Relaxed structures: YSc3Al2N6

One point defect at a time was put into YSc3Al2N6: Al vacancy; Sc vacancy (site 2 of 2); Y-on-Sc antisite (site 2 of 2). The perfect cell has 24 atoms. Its lattice was held, and the atoms relaxed.

YSc3Al2N6 (P2/m), relaxed in r2SCAN:
{"group": "P2/m", "cell": {"a": 5.47, "b": 3.146, "c": 7.7, "beta": 90.11}, "sites": [["Al", "2m", 0.3309, 0, 0.8375], ["N", "1a", 0, 0, 0], ["N", "1e", 0.5, 0.5, 0], ["N", "2m", 0.3285, 0, 0.3202], ["N", "2n", 0.1685, 0.5, 0.6828], ["Sc", "1c", 0, 0, 0.5], ["Sc", "2n", 0.1682, 0.5, 0.1578], ["Y", "1h", 0.5, 0.5, 0.5]]}

A neutral Al vacancy in YSc3Al2N6 (P2/m), 24-atom cell, spin-polarized, relaxed in r2SCAN:
23
Lattice="0 6.2924 0 -5.4703 3.1462 -0.0052 0.0073 3.1462 7.6997" pbc="T T T"
N -5.418 6.292 0.092
N -3.066 4.693 0.407
N -3.066 7.892 0.407
Sc -1.018 1.568 1.133
Sc -1.018 4.724 1.133
Al -3.82 6.292 1.192
Al -3.519 3.146 1.428
N -4.511 4.679 2.412
N -4.511 7.906 2.412
N -1.819 3.146 2.491
N -1.672 6.292 2.564
Sc -5.424 6.292 3.664
Sc -0.008 6.292 3.789
Y -2.683 4.758 3.921
Y -2.683 7.827 3.921
N -0.706 4.628 5.014
N -0.706 7.957 5.014
N -3.812 6.292 5.184
N -3.358 9.439 5.455
Al -1.486 9.439 6.043
Sc -4.561 7.88 6.502
Sc -4.561 10.998 6.502
N -0.336 9.439 7.509

A neutral Al vacancy in YSc3Al2N6 (P2/m), 24-atom cell, spin-polarized, relaxed in PBEsol (doubtful):
23
Lattice="0 6.2659 0 -5.4472 3.1329 -0.0089 0.0126 3.1329 7.6605" pbc="T T T"
N -5.361 6.266 0.09
N -2.987 4.687 0.332
N -2.987 7.845 0.332
Sc -1.004 1.572 1.126
Sc -1.004 4.694 1.126
Al -3.732 6.266 1.217
Al -3.54 3.133 1.349
N -4.518 4.663 2.423
N -4.518 7.868 2.423
N -1.81 3.133 2.462
N -1.695 6.266 2.524
Sc -5.405 6.266 3.688
Sc -0.004 6.266 3.793
Y -2.679 4.732 3.89
Y -2.679 7.799 3.89
N -0.739 4.613 5.026
N -0.739 7.919 5.026
N -3.801 6.266 5.131
N -3.42 9.399 5.369
Al -1.55 9.399 6.103
Sc -4.506 7.833 6.461
Sc -4.506 10.965 6.461
N -0.253 9.399 7.504

A neutral Sc vacancy (site 2 of 2) in YSc3Al2N6 (P2/m), 24-atom cell, spin-polarized, relaxed in r2SCAN:
{"group": "C2/m", "cell": {"a": 10.941, "b": 6.292, "c": 9.437, "beta": 125.32}, "sites": [["Al", "4i", 0.0003, 0.5, 0.162], ["Al", "4i", 0.0134, 0, 0.8374], ["N", "4g", 0, 0.2463, 0], ["N", "4i", 0.2207, 0.5, 0.3001], ["N", "4i", 0.2402, 0, 0.9922], ["N", "4i", 0.2422, 0.5, 0.672], ["N", "8j", 0.0084, 0.2613, 0.7027], ["Sc", "2d", 0, 0.5, 0.5], ["Sc", "8j", 0.2496, 0.2474, 0.8361], ["Y", "4f", 0.25, 0.25, 0.5]]}

A neutral Sc vacancy (site 2 of 2) in YSc3Al2N6 (P2/m), 24-atom cell, spin-polarized, relaxed in PBEsol (doubtful):
{"group": "C2/m", "cell": {"a": 10.894, "b": 6.266, "c": 9.385, "beta": 125.29}, "sites": [["Al", "4i", 0.0002, 0, 0.838], ["Al", "4i", 0.0093, 0.5, 0.8378], ["N", "4g", 0, 0.2577, 0], ["N", "4i", 0.2211, 0, 0.2999], ["N", "4i", 0.2413, 0.5, 0.9928], ["N", "4i", 0.2443, 0, 0.6735], ["N", "8j", 0.0084, 0.2372, 0.7004], ["Sc", "2c", 0, 0, 0.5], ["Sc", "8j", 0.2491, 0.253, 0.8357], ["Y", "4f", 0.25, 0.25, 0.5]]}

A neutral Y-on-Sc antisite (site 2 of 2) in YSc3Al2N6 (P2/m), 24-atom cell, relaxed in r2SCAN:
{"group": "C2/m", "cell": {"a": 10.941, "b": 6.292, "c": 9.437, "beta": 125.32}, "sites": [["Al", "4i", 0.0033, 0.5, 0.1702], ["Al", "4i", 0.0054, 0, 0.8435], ["N", "4g", 0, 0.2447, 0], ["N", "4i", 0.2356, 0.5, 0.3127], ["N", "4i", 0.2422, 0, 0.9943], ["N", "4i", 0.2475, 0, 0.3214], ["N", "8j", 0.0073, 0.258, 0.6869], ["Sc", "2d", 0, 0.5, 0.5], ["Sc", "8j", 0.2426, 0.2484, 0.1547], ["Y", "2c", 0, 0, 0.5], ["Y", "4f", 0.25, 0.25, 0.5]]}

A neutral Y-on-Sc antisite (site 2 of 2) in YSc3Al2N6 (P2/m), 24-atom cell, relaxed in PBEsol:
{"group": "C2/m", "cell": {"a": 10.894, "b": 6.266, "c": 9.385, "beta": 125.29}, "sites": [["Al", "4i", 0.0008, 0, 0.1681], ["Al", "4i", 0.004, 0.5, 0.8419], ["N", "4g", 0, 0.2561, 0], ["N", "4i", 0.2364, 0, 0.3129], ["N", "4i", 0.2457, 0.5, 0.9965], ["N", "4i", 0.2479, 0.5, 0.3216], ["N", "8j", 0.0075, 0.2427, 0.6865], ["Sc", "2c", 0, 0, 0.5], ["Sc", "8j", 0.2428, 0.2514, 0.1551], ["Y", "2d", 0, 0.5, 0.5], ["Y", "4f", 0.25, 0.25, 0.5]]}
